BaCu2Sn2 (P4/nmm)

BaCu2Sn2 was built from BaCu2Sb2 (P4/nmm) by replacing Sb by Sn.

VASP relaxed the cell in r2SCAN, with PBE PAW potentials (Cu, Sn_d, Ba_sv_GW), a 520 eV cutoff, Gaussian smearing of 0.1 eV. A copy was also relaxed with PBEsol (VASP) and the machine-learned potential PET-OMat-S.

Computing times, on virtual CPUs of a shared Intel Xeon server
Method | k-points | One run
r2SCAN (VASP) | 7×7×3 | not given
r2SCAN (GPAW) | 7×7×3 | 9.2 min on 6 CPUs
PBEsol (VASP) | 7×7×3 | not given
r2SCAN+D3(BJ) (VASP) | 7×7×3 | not given
r2SCAN-L (VASP) | 7×7×3 | not given
PET-OMat-S | n/a | under 1 s on 1 CPU
One run is the wall time to compute the 10-atom cell from scratch, at fixed geometry with those k-points, plus any analysis of its bands, orbitals and charges, which differs between methods.

The density of states is a broadened average over interpolated bands, and can be 20% or more from the value at the Fermi level itself.

The crystal is tetragonal (P4/nmm). Its primitive cell in fractional coordinates:
a, b, c = 4.654, 4.654, 10.88 Å; α, β, γ = 90°, 90°, 90°
Cu 0 0 0
Cu 0.5 0.5 0
Cu 0.5 0 0.6308
Cu 0 0.5 0.3692
Sn 0 0 0.5
Sn 0.5 0.5 0.5
Sn 0.5 0 0.8805
Sn 0 0.5 0.1195
Ba 0.5 0 0.242
Ba 0 0.5 0.758

Method | Formation energy (eV/atom) | Volume per atom (Å³) | Density of states at E_F (states/eV per atom)
r2SCAN | −0.351 | 23.57 | 0.53
PBEsol | −0.366 | 22.75 | 0.56
PET-OMat-S | −0.342 | 24.04 | n/a

It has no band gap in r2SCAN, and the states at the Fermi level are mainly Sn p and Cu d. With 10×10×4 k-points in place of 7×7×3, r2SCAN gives a density of states at E_F of 0.47 states/eV per atom.

At 0 K, PET-OMat-S finds a vibration that is very soft or unstable.